Relaxed structures: MgSbF5

In MgSbF5, one Mg atom in 4 was replaced by Fe or Ag. All runs used one cell of 28 atoms, in which the atoms and the lattice relaxed.

MgSbF5 (P21/c), relaxed in PBE (VASP):
{"group": "P2_1/c", "cell": {"a": 5.642, "b": 10.164, "c": 8.122, "beta": 119.83}, "sites": [["F", "4e", 0.1677, 0.6587, 0.5627], ["F", "4e", 0.1951, 0.5804, 0.1609], ["F", "4e", 0.2864, 0.0625, 0.3081], ["F", "4e", 0.3018, 0.1721, 0.6108], ["F", "4e", 0.3574, 0.1011, 0.9642], ["Mg", "4e", 0.4689, 0.5267, 0.6854], ["Sb", "4e", 0.0586, 0.2199, 0.3337]]}

Fe substituting for Mg in MgSbF5 (P21/c), 1 in 4, spin-polarized, relaxed in PBE (VASP):
28
Lattice="-5.6835 -0.0003 0.0433 -1.5905 0.0269 -7.0847 -0.0006 -10.1659 0.0391" pbc="T T T"
F -3.886 -1.113 -6.773
F -6.674 -1.544 -6.544
F -5.988 -6.773 -6.266
F -6.821 -4.228 -5.884
Sb -2.631 -2.84 -5.879
F -4.018 -4.449 -5.698
Mg -5.41 -0.252 -5.696
F -1.213 -9.435 -4.838
Mg -5.549 -5.324 -4.809
Sb -2.652 -7.88 -4.689
F -4.064 -9.347 -4.65
F -4.877 -1.762 -4.278
F -4.353 -6.664 -3.929
F -1.457 -6.067 -3.801
F -5.809 -4.02 -3.228
F -2.941 -3.49 -3.058
F -2.431 -8.325 -2.745
F -3.149 -0.819 -2.398
Sb -4.628 -2.248 -2.327
Mg -1.704 -4.809 -2.211
F -5.98 -0.643 -2.195
F -3.21 -5.75 -1.323
Fe -1.886 -9.908 -1.206
F -0.384 -5.893 -1.176
Sb -4.609 -7.31 -1.129
F -1.253 -3.356 -0.754
F -0.698 -8.55 -0.411
F -3.57 -9.15 -0.137

Ag substituting for Mg in MgSbF5 (P21/c), 1 in 4, spin-polarized, relaxed in PBE (VASP):
28
Lattice="-5.6827 -0.0132 0.0849 -1.5387 0.1045 -7.1873 -0.0229 -10.252 0.1547" pbc="T T T"
F -4.165 -1.398 -6.767
F -6.895 -1.349 -6.516
F -5.866 -6.723 -6.287
F -6.791 -4.163 -5.867
Sb -2.693 -2.811 -5.921
F -4.019 -4.463 -5.71
Mg -5.437 -0.223 -5.735
F -1.117 -9.306 -4.765
Mg -5.559 -5.298 -4.796
F -3.965 -9.471 -4.693
Sb -2.686 -7.865 -4.675
F -4.927 -1.767 -4.228
F -4.402 -6.678 -3.906
F -1.467 -6.03 -3.833
F -5.801 -4.01 -3.163
F -3.01 -3.599 -3.009
F -2.524 -8.256 -2.744
F -2.977 -1.001 -2.543
Sb -4.546 -2.281 -2.324
Mg -1.673 -4.849 -2.186
F -5.729 -0.486 -2.117
F -3.151 -5.804 -1.264
Ag -1.776 -10.007 -1.065
F -5.974 -5.914 -1.128
Sb -4.557 -7.345 -1.03
F -1.261 -3.427 -0.701
F -0.607 -8.423 -0.209
F -3.528 -9.317 -0.002
